Tetragonal Hf5ZrCu10 from first principles

Hf5ZrCu10 was built from Zr3Cu5 (P4/mmm) by replacing 83.3% of the Zr by Hf in an ordered pattern.

r2SCAN: meta-GGA DFT (VASP), gave the structure
MACE-MPA-0: machine-learned potential, relaxed for itself

Computing times, on virtual CPUs of a shared Intel Xeon server
Method | k-points | One run
r2SCAN (VASP) | 7×7×7 | 11 min on 16 CPUs
MACE-MPA-0 | n/a | under 1 s on 1 CPU
One run is the wall time to compute the 16-atom cell from scratch, at fixed geometry with those k-points, plus any analysis of its bands, orbitals and charges, which differs between methods.

The density of states is a broadened average over interpolated bands, and can be 20% or more from the value at the Fermi level itself.

Tetragonal, I4mm (No. 107), with a = 4.575 Å, c = 23.444 Å
Cu 4b (0, 1/2, 0.2461), 4b (0, 1/2, 0.1165), 4b (0, 1/2, 0.3854), 2a (0, 0, 0.0650), 2a (0, 0, 0.5647), 2a (0, 0, 0.4359), 2a (0, 0, 0.9371)
Hf 4b (0, 1/2, 0.0007), 2a (0, 0, 0.1819), 2a (0, 0, 0.6811), 2a (0, 0, 0.3184)
Zr 2a (0, 0, 0.8184)

Property | Method and value
Formation energy (eV/atom) | r2SCAN gives −0.124, MACE-MPA-0 gives −0.119
Volume per atom (Å³) | r2SCAN gives 15.33, MACE-MPA-0 gives 15.71
Bulk modulus (GPa) | MACE-MPA-0 gives 121
Density of states within 0.4 eV of E_F (states/eV per atom) | r2SCAN gives 0.54

It has no band gap in r2SCAN.

At 0 K, MACE-MPA-0 finds no imaginary vibration in a supercell of 64 atoms.